Relaxed structures: Ca2SrAl2As4

Shear strain was applied to Ca2SrAl2As4 between [001] and [010]. The strain is the decrease of the right angle between them, in hundredths of a radian. Indices refer to the conventional cell of the ordered crystal (C2/m). Only the atoms relaxed in the strained cells.

Ca2SrAl2As4 (C2/m), +2.25% shear strain between [001] and [010], relaxed in PBEsol (GPAW):
{"group": "P-1", "cell": {"a": 4.026, "b": 7.367, "c": 8.037, "alpha": 109.13, "beta": 104.06, "gamma": 91.29}, "sites": [["Al", "2i", 0.3271, 0.0148, 0.6517], ["As", "2i", 0.2231, 0.2124, 0.4359], ["As", "2i", 0.4782, 0.2826, 0.9426], ["Ca", "2i", 0.1114, 0.5446, 0.2421], ["Sr", "1a", 0, 0, 0]]}

Ca2SrAl2As4 (C2/m), +4.5% shear strain between [001] and [010], relaxed in PBEsol (GPAW):
{"group": "P-1", "cell": {"a": 4.027, "b": 7.368, "c": 8.022, "alpha": 108.83, "beta": 103.65, "gamma": 92.58}, "sites": [["Al", "2i", 0.3281, 0.0149, 0.6516], ["As", "2i", 0.2281, 0.2125, 0.4356], ["As", "2i", 0.485, 0.2825, 0.9421], ["Ca", "2i", 0.1017, 0.5455, 0.2431], ["Sr", "1a", 0, 0, 0]]}

Ca2SrAl2As4 (C2/m), +6.75% shear strain between [001] and [010], relaxed in PBEsol (GPAW):
{"group": "P-1", "cell": {"a": 4.028, "b": 7.371, "c": 8.007, "alpha": 108.53, "beta": 103.23, "gamma": 93.87}, "sites": [["Al", "2i", 0.3292, 0.0149, 0.6513], ["As", "2i", 0.2333, 0.2128, 0.4352], ["As", "2i", 0.4921, 0.2822, 0.941], ["Ca", "2i", 0.0906, 0.5472, 0.2448], ["Sr", "1a", 0, 0, 0]]}
